In3Au5O4 (Cm)

In3Au5O4 was built from In3Cu5O4 (Cm; itself made from Cu2O by substitution) by replacing Cu by Au.

Method
We optimised the atoms and lattice with plane-wave rev-vdW-DF2 in VASP, keeping the symmetry.

Computing times, on virtual CPUs of a shared server
Method | k-points | One run
rev-vdW-DF2 (VASP) | 6×6×2 | 3.4 min on 4 CPUs
One run is the wall time to compute the 12-atom cell from scratch, at fixed geometry with those k-points, plus any analysis of its bands, orbitals and charges, which differs between methods.

A machine-learned potential finds that this structure, once disturbed, distorts and gains at least 38 meV per atom. The density of states is a broadened average over interpolated bands, and can be 20% or more from the value at the Fermi level itself.

Structure
data_In3Au5O4
_symmetry_space_group_name_H-M 'Cm'
_symmetry_Int_Tables_number 8
_cell_length_a 6.61
_cell_length_b 6.893
_cell_length_c 10.258
_cell_angle_alpha 90
_cell_angle_beta 94.21
_cell_angle_gamma 90
loop_
_atom_site_label
_atom_site_fract_x
_atom_site_fract_y
_atom_site_fract_z
O1 0.4813 0 0.2707
O2 0.9977 0 0.9459
O3 0.4959 0 0.7265
O4 0.0075 0 0.5077
Au1 0.7399 0 0.3912
Au2 0.2462 0 0.3876
Au3 0.0064 0.2543 0.6153
Au4 0.2255 0 0.8277
In1 0.0585 0.2289 0.1448
In2 0.6763 0 0.9224

Properties
Property | rev-vdW-DF2
Formation energy (eV/atom) | −0.234
Volume per atom (Å³) | 19.42
Density of states within 0.4 eV of E_F (states/eV per atom) | 0.17

It has no band gap in rev-vdW-DF2.